Relaxed structures from a DFT study of N on O's site in TeO2 (P41212)

They can include metastable forms and reference structures, such as a clean host or a free molecule. Learned potentials proposed many of the starting structures, and made any amorphous part.

A periodic cell (NO31Te16, charge -1), relaxed in r2SCAN:
48
Lattice="-9.6885 0 0 0 -9.6885 0 -4.8443 -4.8443 7.7035" pbc="T T T"
Te -4.695 -9.532 0.001
Te -4.692 -4.712 0.015
Te -9.526 -9.501 0.073
O -8.007 -6.048 0.476
O -3.097 -6.002 0.522
O -7.919 -1.201 0.468
O -3.1 -1.155 0.501
O -4.134 -8.428 1.415
O -8.962 -3.607 1.386
O -4.142 -3.557 1.401
N -9.1 -8.449 1.614
Te -7.547 -7.249 1.905
Te -2.527 -7.13 1.928
Te -7.393 -2.304 1.893
Te -2.564 -2.271 1.923
O -6.125 -10.34 2.432
O -10.904 -5.528 2.434
O -6.058 -5.423 2.384
O -11.008 -10.358 2.468
O -8.56 -11.461 3.275
O -3.724 -11.445 3.316
O -3.651 -6.575 3.324
O -8.467 -6.534 3.419
Te -9.797 -9.819 3.81
Te -4.996 -9.818 3.84
Te -4.987 -4.965 3.811
Te -9.799 -4.991 3.864
O -6.63 -8.58 4.373
O -11.41 -8.498 4.355
O -11.454 -3.704 4.365
O -6.612 -3.678 4.373
O -10.347 -10.972 5.236
O -5.503 -10.96 5.25
O -5.521 -6.15 5.188
O -10.354 -6.092 5.289
Te -11.955 -12.243 5.771
Te -7.127 -12.234 5.779
Te -11.967 -7.407 5.779
Te -7.103 -7.391 5.768
O -13.252 -9.023 6.266
O -8.412 -8.99 6.323
O -13.251 -4.113 6.341
O -8.415 -4.15 6.289
O -10.831 -12.793 7.193
O -6.02 -12.752 7.203
O -10.859 -7.97 7.197
O -5.972 -7.936 7.172
Te -14.374 -9.57 7.683

A periodic cell (NO31Te16, charge +1), relaxed in r2SCAN:
48
Lattice="-9.6885 0 0 0 -9.6885 0 -4.8443 -4.8443 7.7035" pbc="T T T"
O -3.05 -5.97 0.498
O -7.944 -1.076 0.544
O -3.076 -1.126 0.518
O -8.458 -6.795 0.759
N -9.102 -7.983 1.322
O -4.157 -8.393 1.399
O -8.926 -3.664 1.363
O -4.112 -3.559 1.407
Te -2.542 -7.109 1.923
Te -7.407 -2.257 1.903
Te -2.522 -2.248 1.914
Te -7.252 -7.391 2.279
O -10.942 -10.304 2.425
O -6.125 -5.614 2.42
O -6.086 -10.337 2.462
O -10.912 -5.535 2.453
O -8.558 -11.457 3.311
O -3.673 -6.565 3.339
O -3.664 -11.45 3.354
O -8.375 -6.655 3.603
Te -4.901 -9.881 3.843
Te -4.989 -4.975 3.805
Te -9.823 -9.823 3.867
Te -9.841 -4.975 3.889
O -6.568 -8.412 4.332
O -6.619 -3.671 4.281
O -11.424 -8.552 4.38
O -11.396 -3.664 4.354
O -5.538 -6.055 5.249
O -10.318 -10.951 5.276
O -5.542 -10.918 5.263
O -10.406 -6.101 5.289
Te -7.177 -12.257 5.699
Te -11.96 -12.255 5.79
Te -11.959 -7.43 5.795
Te -7.156 -7.303 5.756
O -8.454 -4.169 6.241
O -13.271 -4.138 6.183
O -8.372 -8.967 6.264
O -13.2 -9.128 6.353
O -6.052 -12.802 7.102
O -10.85 -12.802 7.206
O -10.821 -7.941 7.2
O -5.947 -7.895 7.15
Te -4.847 -9.453 7.632
Te -9.549 -14.369 7.699
Te -14.382 -14.265 7.651
Te -9.483 -9.528 7.69

A periodic cell (NO31Te16, charge +3, atomic moments summing to 1.4 μB), relaxed in r2SCAN:
48
Lattice="-9.6885 0 0 0 -9.6885 0 -4.8443 -4.8443 7.7035" pbc="T T T"
O -3.095 -1.354 0.422
O -3.071 -5.999 0.477
O -7.969 -1.094 0.464
O -8.515 -6.912 0.583
N -9.028 -7.934 1.028
O -8.863 -3.724 1.327
O -4.147 -8.442 1.426
O -4.193 -3.673 1.482
Te -2.574 -7.082 1.948
Te -2.529 -2.357 1.926
Te -7.443 -2.25 1.856
O -11.115 -10.373 2.432
O -10.927 -5.534 2.442
O -6.192 -10.261 2.556
Te -6.996 -7.391 2.727
O -6.126 -5.67 2.705
O -8.664 -11.503 3.231
O -3.756 -11.573 3.327
O -3.698 -6.533 3.382
O -8.527 -6.772 3.576
Te -4.827 -9.98 3.816
Te -9.882 -9.871 3.769
Te -9.832 -4.984 3.864
Te -4.858 -4.832 3.915
O -6.56 -3.595 4.221
O -11.397 -8.525 4.328
O -11.335 -3.595 4.31
O -6.455 -8.114 4.444
O -10.3 -10.903 5.283
O -5.561 -10.868 5.296
O -10.423 -6.039 5.311
O -5.424 -5.768 5.503
Te -7.182 -12.253 5.669
Te -11.889 -12.22 5.761
Te -11.924 -7.432 5.767
Te -7.325 -7.212 6.036
O -13.204 -4.174 6.094
O -8.446 -4.173 6.235
O -13.216 -9.117 6.297
O -8.282 -8.9 6.344
O -6.035 -12.914 7.007
O -10.815 -12.755 7.211
O -10.77 -7.975 7.158
O -5.915 -7.783 7.197
Te -4.789 -4.794 7.337
Te -4.85 -9.42 7.58
Te -9.608 -14.304 7.664
Te -9.511 -9.55 7.699

A periodic cell (NO31Te16, atomic moments summing to 0.7 μB), relaxed in r2SCAN:
48
Lattice="-9.6885 0 0 0 -9.6885 0 -4.8443 -4.8443 7.7035" pbc="T T T"
Te -4.698 -9.538 0.006
Te -4.699 -4.695 0.01
O -7.954 -5.984 0.503
O -3.099 -6.003 0.519
O -3.107 -1.154 0.508
O -7.926 -1.14 0.504
O -4.162 -8.416 1.425
O -4.157 -3.572 1.421
O -9.005 -3.55 1.393
N -8.98 -8.49 1.516
Te -7.43 -7.138 1.906
Te -2.559 -7.132 1.928
Te -7.412 -2.285 1.924
Te -2.569 -2.27 1.927
O -6.116 -10.366 2.439
O -10.979 -10.346 2.446
O -10.921 -5.535 2.432
O -6.071 -5.493 2.401
O -8.549 -11.436 3.32
O -3.698 -11.437 3.341
O -3.664 -6.588 3.348
O -8.477 -6.548 3.369
Te -9.827 -9.835 3.849
Te -4.974 -4.987 3.831
Te -4.993 -9.829 3.853
Te -9.83 -4.969 3.858
O -11.455 -3.704 4.349
O -6.619 -8.551 4.353
O -11.433 -8.518 4.363
O -6.592 -3.691 4.381
O -10.375 -10.989 5.249
O -5.515 -6.139 5.223
O -5.505 -10.953 5.275
O -10.34 -6.097 5.276
Te -11.969 -12.252 5.765
Te -7.108 -12.255 5.797
Te -11.963 -7.4 5.779
Te -7.132 -7.405 5.758
O -13.27 -4.191 6.249
O -13.262 -8.997 6.276
O -8.415 -9 6.305
O -8.412 -4.148 6.303
O -10.858 -12.802 7.185
O -5.982 -12.785 7.225
O -10.85 -7.943 7.203
O -5.994 -7.937 7.172
Te -14.396 -14.439 7.644
Te -14.394 -9.525 7.688

A periodic cell (NO31Te16, charge +2, atomic moments summing to 0.7 μB), relaxed in r2SCAN:
48
Lattice="-9.6885 0 0 0 -9.6885 0 -4.8443 -4.8443 7.7035" pbc="T T T"
O -3.076 -6.002 0.475
O -3.071 -1.228 0.478
O -7.994 -1.08 0.536
O -8.462 -7.036 0.668
N -8.849 -8.181 1.175
O -8.905 -3.706 1.34
O -4.145 -8.443 1.419
O -4.129 -3.607 1.442
Te -2.577 -7.093 1.939
Te -2.525 -2.289 1.924
Te -7.44 -2.249 1.903
O -11.033 -10.318 2.444
O -10.956 -5.518 2.444
O -6.158 -10.307 2.512
Te -7.115 -7.352 2.502
O -6.174 -5.596 2.575
O -8.633 -11.497 3.293
O -3.724 -11.502 3.344
O -3.729 -6.57 3.343
O -8.523 -6.697 3.537
Te -4.853 -9.924 3.806
Te -9.859 -9.849 3.843
Te -9.851 -4.961 3.854
Te -4.946 -4.9 3.882
O -11.396 -8.496 4.348
O -6.56 -8.202 4.316
O -11.39 -3.617 4.323
O -6.558 -3.579 4.282
O -10.352 -10.91 5.305
O -5.558 -10.818 5.295
O -10.417 -6.029 5.302
O -5.537 -5.918 5.356
Te -7.167 -12.239 5.735
Te -11.948 -12.269 5.796
Te -11.928 -7.403 5.782
Te -7.221 -7.236 5.863
O -13.268 -4.209 6.134
O -13.172 -9.117 6.323
O -8.306 -8.927 6.29
O -8.399 -4.165 6.259
O -5.991 -12.805 7.096
O -5.92 -7.866 7.129
O -10.82 -12.816 7.194
O -10.772 -7.921 7.176
Te -4.771 -14.41 7.518
Te -4.827 -9.443 7.58
Te -9.554 -14.358 7.677
Te -9.483 -9.509 7.679

A periodic cell (NO31Te16, charge +5), relaxed in r2SCAN:
48
Lattice="-9.6885 0 0 0 -9.6885 0 -4.8443 -4.8443 7.7035" pbc="T T T"
Te -9.422 -4.72 0.096
Te -4.723 -4.695 0.051
N -7.619 -9.759 0.246
O -2.847 -1 0.388
O -8.028 -6.097 0.562
O -3.147 -5.969 0.578
O -8.15 -1.186 0.674
O -4.146 -3.481 1.406
O -4.232 -8.353 1.461
O -8.974 -3.57 1.5
Te -2.539 -2.301 1.946
Te -2.648 -7.037 2.033
Te -7.275 -6.975 2.069
O -10.901 -10.319 2.343
Te -7.288 -2.412 2.295
O -11.106 -5.44 2.502
O -6.179 -5.392 2.514
O -6.153 -10.449 2.569
O -3.626 -11.366 3.321
O -8.653 -6.666 3.267
O -3.867 -6.49 3.449
O -8.572 -11.444 3.5
Te -9.855 -9.77 3.78
Te -4.993 -9.828 3.926
Te -9.917 -4.936 3.877
Te -4.923 -4.855 3.853
O -6.687 -3.421 4.166
O -11.45 -8.512 4.298
O -6.617 -8.457 4.303
O -11.495 -3.642 4.429
O -10.414 -10.843 5.266
O -10.414 -6.062 5.287
O -5.487 -10.952 5.36
O -5.738 -5.742 5.361
Te -11.868 -12.044 5.741
Te -7.478 -7.583 5.705
Te -7.19 -12.152 5.772
Te -11.916 -7.461 5.794
O -8.481 -4.056 6.186
O -8.32 -9.217 6.313
O -13.135 -9.069 6.376
O -13.003 -4.533 6.905
O -6.044 -13.163 6.967
O -6.093 -7.604 7.05
O -10.651 -7.931 7.106
O -10.749 -12.572 7.189
Te -5.786 -5.403 7.349
Te -9.629 -14.159 7.648

A periodic cell (NO31Te16, charge +4, atomic moments summing to 0.7 μB), relaxed in r2SCAN:
48
Lattice="-9.6885 0 0 0 -9.6885 0 -4.8443 -4.8443 7.7035" pbc="T T T"
Te -4.578 -9.562 0.022
Te -4.758 -4.789 0.043
Te -9.487 -4.691 0.023
N -7.685 -9.755 0.243
O -7.896 -6.081 0.536
O -3.144 -6.08 0.491
O -3.227 -1.414 0.571
O -8.372 -1.178 0.723
O -9.011 -3.615 1.507
O -4.168 -8.543 1.56
O -4.239 -3.802 1.595
Te -2.632 -7.055 2.009
Te -7.301 -7.001 2.058
Te -7.439 -2.34 2.11
Te -2.598 -2.323 2.081
O -11.092 -10.328 2.411
O -6.206 -10.352 2.459
O -11.155 -5.44 2.507
O -6.292 -5.41 2.62
O -8.782 -6.716 3.161
O -3.907 -6.493 3.331
O -3.783 -11.438 3.44
O -8.619 -11.428 3.462
Te -4.878 -4.766 3.709
Te -9.943 -9.759 3.767
Te -5.009 -9.733 3.762
Te -9.886 -5.016 3.837
O -6.596 -3.327 4.119
O -11.477 -8.444 4.323
O -6.601 -8.309 4.27
O -11.46 -3.666 4.413
O -10.466 -10.799 5.264
O -5.714 -10.642 5.292
O -10.33 -6.096 5.3
O -5.574 -5.614 5.398
Te -7.129 -11.97 5.607
Te -11.772 -12.161 5.825
Te -7.313 -7.607 5.86
Te -11.913 -7.429 5.857
O -8.381 -9.186 6.303
O -13.144 -9.031 6.354
O -7.854 -4.274 6.644
O -5.669 -12.674 6.714
O -10.436 -12.709 7.023
O -13.298 -4.423 6.987
O -5.966 -7.959 7.132
O -10.688 -7.968 7.195
Te -5.715 -4.844 7.152

A periodic cell (NO31Te16, charge +1), relaxed in r2SCAN:
48
Lattice="-9.6885 0 0 0 -9.6885 0 -4.8443 -4.8443 7.7035" pbc="T T T"
Te -9.527 -4.652 0.025
O -8.086 -6.2 0.492
O -3.148 -6.015 0.498
O -3.096 -1.159 0.51
O -7.87 -0.639 0.879
N -8.599 -9.148 1.371
O -4.167 -8.433 1.416
O -4.186 -3.57 1.416
O -8.924 -3.453 1.351
Te -7.358 -7.237 1.892
Te -2.619 -7.118 1.927
Te -2.555 -2.273 1.942
Te -7.346 -2.187 2.109
O -11.012 -5.494 2.432
O -6.237 -5.437 2.408
O -11.02 -10.358 2.45
O -6.031 -10.402 2.59
O -8.662 -6.842 3.199
O -3.781 -6.58 3.318
O -3.666 -11.488 3.397
O -8.538 -11.397 3.467
Te -9.865 -9.789 3.82
Te -9.816 -5.068 3.811
Te -5.017 -4.956 3.751
Te -4.892 -9.834 3.972
O -11.501 -8.484 4.344
O -11.315 -3.696 4.346
O -6.627 -3.478 4.265
O -6.531 -8.543 4.378
O -5.644 -5.974 5.204
O -10.413 -10.905 5.268
O -10.346 -6.152 5.253
O -5.475 -10.921 5.394
Te -11.921 -12.257 5.732
Te -7.154 -12.174 5.778
Te -11.979 -7.388 5.785
Te -7.163 -7.44 5.761
O -13.32 -4.236 6.126
O -13.23 -9.03 6.296
O -8.43 -9.011 6.287
O -8.367 -4.128 6.276
O -10.842 -12.826 7.173
O -5.98 -12.815 7.192
O -10.865 -7.897 7.218
O -5.988 -7.92 7.152
Te -4.883 -4.753 7.418
Te -9.513 -14.385 7.678
Te -9.58 -9.518 7.7

A periodic cell (NO63Te32, charge -1), relaxed in r2SCAN:
96
Lattice="0 9.6885 -7.7035 9.6885 0 -7.7035 -9.6885 0 -7.7035" pbc="T T T"
O -1.307 9.001 -20.65
O 1.142 7.955 -19.803
Te 4.686 9.541 -19.257
Te -0.123 9.57 -19.303
O -1.718 6.009 -18.75
O -0.688 8.43 -17.87
O 4.153 8.404 -17.853
Te 2.545 7.105 -17.325
Te -2.237 7.16 -17.342
O -3.54 5.518 -16.792
O 1.258 5.493 -16.82
O -1.125 6.635 -15.92
O 3.664 6.579 -15.907
Te -4.682 4.985 -15.411
Te 0.135 4.955 -15.402
Te 4.965 4.964 -15.378
Te 0.134 0.162 -15.338
O 1.664 3.64 -14.92
O -3.094 3.683 -14.878
O -7.917 8.481 -14.933
O -3.101 8.518 -14.903
O 1.733 8.5 -14.894
O 6.589 8.544 -14.891
O -4.174 6.109 -13.98
O 0.681 6.073 -13.985
O 5.527 6.13 -14.012
N 0.58 1.222 -13.812
Te 2.119 2.42 -13.514
Te -2.557 2.546 -13.476
Te -7.401 7.396 -13.492
Te -2.57 7.4 -13.484
Te 2.271 7.379 -13.479
Te 7.118 7.414 -13.48
O -1.24 4.123 -12.967
O -6.117 4.151 -12.961
O 3.646 4.259 -13.025
O -6.116 9.009 -12.978
O -1.279 9.009 -12.98
O 3.559 9.001 -12.963
O -3.683 3.098 -12.065
O 6.024 3.088 -12.056
O -3.692 7.942 -12.069
O 1.139 7.919 -12.074
O 5.975 7.935 -12.072
O 1.204 3.147 -11.998
Te -0.122 4.678 -11.554
Te 4.702 4.731 -11.593
Te -0.158 9.518 -11.552
Te 4.69 9.537 -11.557
Te -4.993 4.679 -11.543
O -1.749 1.185 -11.067
O -1.793 5.957 -11.051
O -6.617 1.133 -11.041
O 3.083 1.135 -11.048
O -6.609 5.984 -11.036
O 3.101 6.025 -11.042
O 4.148 3.576 -10.177
O 9.002 3.564 -10.155
O -0.703 8.371 -10.17
O -5.522 3.549 -10.142
O -0.674 3.583 -10.12
O 4.168 8.429 -10.126
Te 2.588 2.304 -9.653
Te -7.161 2.246 -9.618
Te -2.278 2.285 -9.635
Te 7.398 2.274 -9.636
Te -2.304 7.085 -9.635
Te 2.564 7.13 -9.615
O -8.44 0.685 -9.101
O -3.576 0.672 -9.122
O 1.292 0.666 -9.094
O 6.108 0.657 -9.128
O -3.609 5.497 -9.108
O 1.275 5.512 -9.111
O -6.021 1.716 -8.213
O -1.156 1.739 -8.224
O 3.719 1.761 -8.238
O 8.509 1.759 -8.21
O -1.169 6.554 -8.224
O 3.697 6.588 -8.212
Te -4.701 0.139 -7.708
Te 0.151 0.135 -7.71
Te 4.979 0.144 -7.71
Te 0.14 4.977 -7.704
O -3.109 3.683 -7.183
O 1.75 3.676 -7.19
O -4.158 1.254 -6.292
O 0.673 1.251 -6.282
O 5.502 1.261 -6.288
O 0.672 6.102 -6.29
Te -2.564 2.554 -5.773
Te 2.281 2.552 -5.776
O -1.264 4.171 -5.273
O 1.151 3.08 -4.366
Te -0.145 4.699 -3.854
O -1.75 1.137 -3.337

A periodic cell (NO63Te32, charge +1), relaxed in r2SCAN:
96
Lattice="0 9.6885 -7.7035 9.6885 0 -7.7035 -9.6885 0 -7.7035" pbc="T T T"
O -1.245 9.05 -20.706
O 1.149 7.936 -19.747
Te -0.159 9.545 -19.25
O -1.778 6.021 -18.768
O -0.709 8.421 -17.849
O 4.119 8.424 -17.832
Te -2.339 7.145 -17.386
Te 2.557 7.089 -17.326
O 1.292 5.406 -16.751
O -3.562 5.533 -16.817
O -1.151 6.625 -15.951
O 3.694 6.583 -15.915
Te -0.035 5.056 -15.469
Te 0.129 0.228 -15.45
Te -4.701 4.989 -15.407
O -3.084 3.712 -14.889
O -3.1 8.51 -14.905
O 1.712 8.498 -14.916
O 6.575 8.526 -14.916
O -7.938 8.624 -14.839
O 1.24 2.862 -14.684
N 0.581 1.669 -14.085
O 0.712 5.98 -14.021
O -4.185 6.12 -13.994
O 5.526 6.096 -13.984
Te -2.568 2.553 -13.489
Te -7.431 7.426 -13.482
Te -2.574 7.402 -13.486
Te 2.268 7.41 -13.487
Te 7.126 7.419 -13.501
Te 2.416 2.293 -13.128
O 3.528 4.089 -12.967
O -6.117 4.155 -12.963
O -1.311 9.008 -12.982
O 3.545 9 -12.971
O -1.234 4.113 -12.948
O -6.107 9.029 -12.938
O -3.689 3.088 -12.069
O 5.979 3.104 -12.08
O 1.1 7.922 -12.1
O 6.015 7.959 -12.071
O -3.706 7.907 -12.049
O 1.272 3.029 -11.836
Te -4.982 4.678 -11.551
Te 4.668 4.707 -11.576
Te -0.167 9.542 -11.579
Te 4.681 9.548 -11.565
Te -0.15 4.694 -11.53
Te -4.937 9.487 -11.546
O -6.6 1.164 -11.054
O 3.101 1.249 -11.065
O -1.716 6.003 -11.054
O 3.074 6.017 -11.078
O -1.736 1.156 -11.042
O -6.597 5.963 -11.027
O 8.951 3.6 -10.156
O -0.7 8.437 -10.151
O 4.161 8.417 -10.153
O -5.496 3.552 -10.133
O -0.704 3.594 -10.105
O 4.146 3.62 -10.133
Te 7.345 2.273 -9.684
Te -7.115 2.272 -9.619
Te -2.292 2.277 -9.628
Te 2.531 2.331 -9.595
Te -2.273 7.121 -9.63
Te 2.555 7.121 -9.639
O -8.445 0.69 -9.195
O 6.086 0.651 -9.153
O -3.575 0.656 -9.124
O 1.261 0.683 -9.143
O -3.565 5.509 -9.123
O 1.26 5.513 -9.131
O 8.48 1.746 -8.284
O -5.996 1.718 -8.21
O -1.167 1.748 -8.21
O 3.689 1.744 -8.227
O -1.151 6.599 -8.216
O 3.682 6.582 -8.232
Te -4.709 0.138 -7.713
Te 4.964 0.147 -7.721
Te 0.133 0.157 -7.72
Te -4.687 4.982 -7.71
Te 0.141 4.996 -7.704
O -3.111 3.672 -7.21
O 1.742 3.702 -7.174
O -4.167 1.246 -6.283
O 0.675 1.261 -6.298
O 5.505 1.27 -6.31
O 0.674 6.143 -6.306
Te -2.575 2.559 -5.785
Te 2.274 2.57 -5.766
O -1.278 4.177 -5.287
O 1.135 3.098 -4.351
Te -0.152 4.688 -3.871
O -1.787 1.163 -3.395

A periodic cell (NO63Te32, charge +3, atomic moments summing to 1.5 μB), relaxed in r2SCAN:
96
Lattice="0 9.6885 -7.7035 9.6885 0 -7.7035 -9.6885 0 -7.7035" pbc="T T T"
O -1.325 9.064 -20.735
O 1.08 7.938 -19.807
Te -0.174 9.555 -19.33
O -1.758 6.103 -18.764
O -0.677 8.496 -17.862
O 4.139 8.455 -17.834
Te -2.311 7.233 -17.388
Te 2.575 7.108 -17.333
O 1.299 5.451 -16.778
O -3.498 5.593 -16.804
O -5.943 6.62 -15.932
O 3.728 6.591 -15.94
O -1.11 6.726 -15.945
Te -0.038 5.149 -15.497
Te -4.66 5.002 -15.42
Te 4.994 4.982 -15.381
O 6.552 8.455 -14.965
O -3.044 3.689 -14.936
O -3.091 8.524 -14.857
O 1.717 8.53 -14.918
O -7.981 8.581 -14.901
O 1.085 2.636 -14.811
N 0.579 1.605 -14.341
O 0.739 5.992 -14.026
O -4.128 6.099 -13.976
O 5.481 6.082 -13.94
Te -2.571 2.566 -13.491
Te -7.455 7.432 -13.512
Te -2.542 7.366 -13.503
Te 7.113 7.421 -13.48
Te 2.278 7.472 -13.471
O -6.173 4.178 -12.98
O 3.544 9.047 -12.968
O -1.284 4.166 -12.917
O -1.332 8.973 -12.904
O -6.149 9.078 -12.884
Te 2.699 2.341 -12.716
O 3.582 4.061 -12.722
O -3.754 3.078 -12.117
O 1.103 7.972 -12.072
O 5.98 7.966 -12.071
O 6.002 3.133 -12.01
O -3.725 7.815 -12.046
O 1.16 2.981 -11.909
Te -5.015 4.69 -11.585
Te -4.823 9.386 -11.587
Te -0.131 9.617 -11.621
Te 4.705 9.59 -11.579
Te -0.155 4.731 -11.534
Te 4.808 4.827 -11.409
O -6.566 1.237 -11.105
O -1.718 1.211 -11.063
O -6.593 6.008 -11.062
O 3.185 6.084 -11.061
O 3.212 1.536 -11.018
O -1.656 6.097 -11.035
O 8.923 3.626 -10.16
O -5.541 3.599 -10.133
O -0.707 3.673 -10.082
O 4.17 8.504 -10.13
O 4.265 3.798 -9.951
O -0.648 8.64 -10.024
Te 7.329 2.274 -9.738
Te -7.089 2.288 -9.637
Te -2.278 2.293 -9.625
Te -2.333 7.07 -9.57
Te 2.617 7.178 -9.621
Te 2.515 2.505 -9.365
O 6.085 0.623 -9.203
O -3.518 0.68 -9.071
O 1.367 0.84 -9.081
O -3.521 5.506 -9.09
O 1.304 5.527 -9.127
O 8.505 1.576 -8.437
O -5.967 1.747 -8.233
O -1.109 1.808 -8.222
O 3.768 1.835 -8.177
O -1.11 6.622 -8.207
Te 0.009 9.656 -8.108
Te 4.996 0.13 -7.743
Te -4.709 0.184 -7.695
Te 0.153 0.22 -7.738
Te 0.145 5.003 -7.743
O 1.765 3.58 -7.251
O -3.134 3.697 -7.184
O 5.59 1.214 -6.324
O 0.73 6.067 -6.302
O 0.648 1.244 -6.247
O -4.211 1.286 -6.235
Te -2.571 2.598 -5.747
Te 2.292 2.554 -5.731
O -1.308 4.214 -5.277
O 1.117 3.121 -4.368
Te -0.157 4.709 -3.874
O -1.809 1.222 -3.491
O 1.313 0.581 -1.585

A periodic cell (NO63Te32, atomic moments summing to 0.7 μB), relaxed in r2SCAN:
96
Lattice="0 9.6885 -7.7035 9.6885 0 -7.7035 -9.6885 0 -7.7035" pbc="T T T"
O -1.304 8.998 -20.664
O 1.145 7.939 -19.785
Te -0.155 9.54 -19.272
O -1.747 5.98 -18.746
O -0.694 8.403 -17.85
O 4.18 8.414 -17.839
Te -2.275 7.117 -17.337
Te 2.563 7.121 -17.33
O -3.572 5.506 -16.816
O 1.269 5.52 -16.825
O -1.131 1.749 -15.894
O -1.159 6.582 -15.913
O 3.687 6.586 -15.918
Te -4.7 4.981 -15.408
Te 0.147 4.984 -15.41
O -3.091 3.679 -14.898
O 1.762 3.699 -14.903
O -3.096 8.522 -14.906
O 1.754 8.524 -14.906
O 6.588 8.52 -14.899
O -7.928 8.566 -14.885
O -4.165 6.104 -13.992
O 0.677 6.11 -13.996
O 5.521 6.106 -14.001
N 0.685 1.205 -13.91
Te -2.573 2.555 -13.479
Te 2.266 2.551 -13.487
Te -7.407 7.409 -13.481
Te -2.564 7.403 -13.486
Te 2.284 7.398 -13.492
Te 7.121 7.399 -13.48
O -1.247 4.14 -12.975
O -6.12 4.172 -12.973
O 3.608 4.185 -12.989
O -6.113 9.008 -12.962
O -1.273 9.015 -12.983
O 3.576 9.009 -12.979
O -3.693 3.104 -12.07
O 6.013 3.092 -12.061
O -3.689 7.942 -12.073
O 1.16 7.935 -12.078
O 5.981 7.918 -12.07
O 1.195 3.133 -12.039
Te -4.998 4.7 -11.556
Te -0.142 4.7 -11.553
Te 4.714 4.699 -11.561
Te -4.984 9.542 -11.551
Te -0.139 9.53 -11.568
Te 4.704 9.531 -11.562
O -6.58 1.151 -11.058
O -1.762 1.163 -11.056
O -6.595 6.005 -11.052
O -1.774 5.975 -11.054
O 3.106 1.149 -11.046
O 3.104 5.994 -11.046
O -0.676 8.388 -10.171
O -5.534 3.57 -10.146
O -0.667 3.571 -10.137
O 4.179 3.568 -10.148
O 9.025 3.565 -10.139
O 4.168 8.414 -10.142
Te -7.129 2.262 -9.64
Te -2.283 2.279 -9.632
Te 2.574 2.276 -9.632
Te 7.426 2.267 -9.621
Te -2.291 7.105 -9.639
Te 2.566 7.115 -9.635
O -8.427 0.635 -9.178
O -3.579 0.674 -9.121
O 1.279 0.674 -9.115
O 6.131 0.673 -9.108
O -3.585 5.508 -9.121
O 1.271 5.512 -9.127
O -6.014 1.728 -8.218
O -1.155 1.741 -8.219
O 3.702 1.746 -8.217
O -1.159 6.577 -8.229
O 3.687 6.589 -8.213
Te -9.561 0.096 -7.759
Te -4.696 0.135 -7.706
Te 0.148 0.138 -7.712
Te 4.992 0.139 -7.705
Te -4.705 4.977 -7.701
Te 0.146 4.984 -7.712
O -3.095 3.68 -7.194
O 1.749 3.687 -7.197
O -4.165 1.26 -6.291
O 0.682 1.261 -6.295
O 5.522 1.26 -6.285
O 0.682 6.126 -6.31
Te -2.562 2.556 -5.78
Te 2.277 2.558 -5.784
O -1.264 4.165 -5.271
O 1.155 3.091 -4.367
Te -0.144 4.694 -3.853
O -1.732 1.143 -3.325

A periodic cell (NO63Te32, charge +2, atomic moments summing to 0.7 μB), relaxed in r2SCAN:
96
Lattice="0 9.6885 -7.7035 9.6885 0 -7.7035 -9.6885 0 -7.7035" pbc="T T T"
O -1.275 9.061 -20.735
O 1.109 7.936 -19.761
Te -0.181 9.559 -19.285
O -1.787 6.054 -18.778
O -0.722 8.455 -17.859
O 4.11 8.475 -17.844
Te -2.343 7.179 -17.398
Te 2.561 7.109 -17.336
O 1.292 5.428 -16.804
O -3.557 5.556 -16.811
O -1.141 6.638 -15.963
O 3.707 6.59 -15.94
Te -0.034 5.08 -15.521
Te -4.702 4.997 -15.406
O -3.091 3.695 -14.912
O -3.109 8.484 -14.922
O 1.71 8.502 -14.936
O 6.542 8.492 -14.926
O -8.002 8.606 -14.854
O 1.158 2.606 -14.725
N 0.787 1.449 -14.202
O 0.736 5.949 -14.058
O -4.169 6.105 -13.979
O 5.502 6.08 -13.96
Te -2.597 2.548 -13.493
Te -7.472 7.418 -13.49
Te -2.561 7.381 -13.521
Te 2.271 7.422 -13.503
Te 7.105 7.409 -13.493
O -1.278 4.126 -12.956
O -6.161 4.172 -12.965
O -1.353 9.009 -12.997
O 3.534 8.998 -12.971
Te 2.557 2.33 -12.887
O -6.14 9.043 -12.923
O 3.521 4.076 -12.794
O -3.738 3.069 -12.087
O -3.719 7.873 -12.066
O 1.072 7.912 -12.128
O 6 7.961 -12.061
O 5.959 3.107 -12.048
O 1.147 3.001 -11.877
Te -5.015 4.678 -11.554
Te -4.87 9.422 -11.598
Te -0.178 9.536 -11.616
Te 4.67 9.563 -11.572
Te -0.19 4.713 -11.546
Te 4.734 4.765 -11.466
O -1.748 1.184 -11.061
O 3.114 1.463 -11.095
O -6.588 6.015 -11.062
O -1.752 6.012 -11.079
O 3.126 6.054 -11.066
O -0.733 8.446 -10.177
O -5.575 3.573 -10.136
O -0.731 3.635 -10.101
O 8.931 3.623 -10.147
O 4.147 8.459 -10.137
O 4.19 3.715 -10.015
Te 7.342 2.258 -9.675
Te -7.153 2.246 -9.63
Te -2.299 2.288 -9.631
Te -2.297 7.106 -9.635
Te 2.565 7.141 -9.63
Te 2.51 2.43 -9.493
O 6.099 0.63 -9.156
O -3.566 0.665 -9.109
O 1.307 0.764 -9.134
O -3.56 5.487 -9.109
O 1.281 5.507 -9.128
O 8.5 1.695 -8.296
O -6.011 1.704 -8.237
O -1.145 1.775 -8.227
O 3.714 1.773 -8.23
O -1.139 6.599 -8.245
O 3.691 6.608 -8.222
Te -4.731 0.149 -7.724
Te 4.967 0.128 -7.726
Te 0.138 0.194 -7.742
Te -4.698 4.975 -7.702
Te 0.131 4.992 -7.725
O -3.139 3.663 -7.198
O 1.736 3.663 -7.192
O -4.198 1.236 -6.267
O 5.515 1.243 -6.316
O 0.66 1.253 -6.286
O 0.664 6.116 -6.306
Te -2.593 2.569 -5.76
Te 2.27 2.57 -5.745
O -1.311 4.178 -5.281
O 1.112 3.099 -4.348
Te -0.169 4.691 -3.879
O -1.792 1.181 -3.408
O 3.071 1.18 -3.383
O 1.218 0.589 -1.558
Te 0.047 0.076 -0.179
